Relaxed structures: Bi

Shear strain was applied to pure Bi between [0001] and [11-20]. The strain is the decrease of the right angle between them, in hundredths of a radian. Only the atoms relaxed in the strained cells.

Bi (R-3m), +1.5% shear strain between [0001] and [11-20], relaxed in PBE (VASP):
{"group": "P-1", "cell": {"a": 4.583, "b": 4.583, "c": 4.811, "alpha": 89.64, "beta": 61.97, "gamma": 60.0}, "sites": [["Bi", "2i", 0.4634, 0.7705, 0.2986]]}

Bi (R-3m), +3% shear strain between [0001] and [11-20], relaxed in PBE (VASP):
{"group": "P-1", "cell": {"a": 4.583, "b": 4.583, "c": 4.783, "alpha": 89.27, "beta": 62.2, "gamma": 60.01}, "sites": [["Bi", "2i", 0.4594, 0.7749, 0.2985]]}

Bi (R-3m), +4.5% shear strain between [0001] and [11-20], relaxed in PBE (VASP):
{"group": "P-1", "cell": {"a": 4.583, "b": 4.583, "c": 4.754, "alpha": 88.91, "beta": 62.43, "gamma": 60.01}, "sites": [["Bi", "2i", 0.4558, 0.7789, 0.2983]]}

Bi (R-3m), +4.5% shear strain between [0001] and [11-20], relaxed in r2SCAN (VASP):
{"group": "P-1", "cell": {"a": 4.54, "b": 4.54, "c": 4.781, "alpha": 88.9, "beta": 62.9, "gamma": 60.01}, "sites": [["Bi", "2i", 0.4535, 0.7792, 0.3031]]}
